Crystal record: HfTi3Nb2N6 (P4/mmm)

The starting structure is that of TiN (Fm-3m), with 1/6 of the Ti replaced by Hf and 1/3 of the Ti replaced by Nb in one ordered arrangement.

The geometry is from r2SCAN (VASP, 520 eV cutoff) under symmetry constraints. Values from PBEsol (GPAW) and the machine-learned potential PET-OMat-S follow a separate relaxation.

Computing times, on virtual CPUs of a shared Intel Xeon server
Method | k-points | One run
r2SCAN (VASP) | 10×10×3 | not given
r2SCAN (GPAW) | 10×10×3 | 6 min on 8 CPUs
PBEsol (GPAW) | 10×10×3 | 2.7 min on 6 CPUs
TPSS (VASP) | 10×10×3 | not given
PET-OMat-S | n/a | under 1 s on 1 CPU
One run is the wall time to compute the 12-atom cell from scratch, at fixed geometry with those k-points, plus any analysis of its bands, orbitals and charges, which differs between methods.

The density of states is a broadened average over interpolated bands, and can be 20% or more from the value at the Fermi level itself.

data_HfTi3Nb2N6
_symmetry_space_group_name_H-M 'P4/mmm'
_symmetry_Int_Tables_number 123
_cell_length_a 3.084
_cell_length_b 3.084
_cell_length_c 13.046
_cell_angle_alpha 90
_cell_angle_beta 90
_cell_angle_gamma 90
loop_
_atom_site_label
_atom_site_fract_x
_atom_site_fract_y
_atom_site_fract_z
N1 0 0 0.1704
N2 0.5 0.5 0.3428
N3 0 0 0.5
N4 0.5 0.5 0
Ti1 0 0 0.3362
Ti2 0.5 0.5 0.5
Nb1 0.5 0.5 0.1806
Hf1 0 0 0

Property | Method and value
Formation energy (eV/atom) | r2SCAN gives −1.698, PBEsol gives −1.653, PET-OMat-S gives −1.488
Volume per atom (Å³) | r2SCAN gives 10.34, PBEsol gives 10.13, PET-OMat-S gives 10.52
Bulk modulus (GPa) | PET-OMat-S gives 267
Density of states within 0.4 eV of E_F (states/eV per atom) | r2SCAN gives 0.42, PBEsol gives 0.42

It has no band gap in r2SCAN, and the states at the Fermi level are mainly Ti d and Nb d.

At 0 K, PET-OMat-S finds it unstable, with imaginary vibration in a supercell of 48 atoms (down to 86i cm⁻¹).